Monoclinic Li4RuIrO6 from first principles

Li4RuIrO6 was built from Na4RuIrO6 (C2; itself made from Na2IrO3 by substitution) by replacing Na by Li.

The geometry is from PBE (Quantum ESPRESSO, 45 Ry cutoff) under symmetry constraints. Values from the machine-learned potential SevenNet-l3i5 follow a separate relaxation.

Computing times, on virtual CPUs of a shared server
Method | k-points | One run
PBE (Quantum ESPRESSO) | 6×6×5 | 2.5 min on 8 CPUs
SevenNet-l3i5 | n/a | 1.3 s on 1 CPU
One run is the wall time to compute the 12-atom cell from scratch, at fixed geometry with those k-points, plus any analysis of its bands, orbitals and charges, which differs between methods.

PBE often misses the gap of magnetic compounds like this one. The spins were started parallel, and another order may lie lower.

Formation energy (eV/atom): PBE gives −1.462, SevenNet-l3i5 gives −1.443
Spin moment per atom (μB): PBE gives 0.25
Volume per atom (Å³): PBE gives 9.21, SevenNet-l3i5 gives 9.34

It has no band gap in PBE.

At 0 K, SevenNet-l3i5 finds almost no stiffness against one strain.

The crystal is monoclinic (C2). Its primitive cell in extended XYZ format, in Å:
12
Lattice="2.5563 -4.4205 0.008 2.5563 4.4205 0.008 -1.7228 0 4.8871" pbc="T T T"
O 0.851 1.533 1.158
O 0.898 -1.505 1.151
O 2.492 -1.505 3.752
O 2.539 1.533 3.746
O 0.035 -0.026 3.728
O 3.355 -0.026 1.176
Li 2.556 -4.419 0.008
Li 1.695 0.002 2.452
Li 1.695 3 2.452
Li 1.695 -3.009 2.452
Ru 2.556 -1.473 0.008
Ir 2.556 1.473 0.008

Li has 6 O at 2.09 to 2.18 Å; Ir has 6 O at 2.05 to 2.06 Å; Ru has 6 O at 2.01 to 2.02 Å.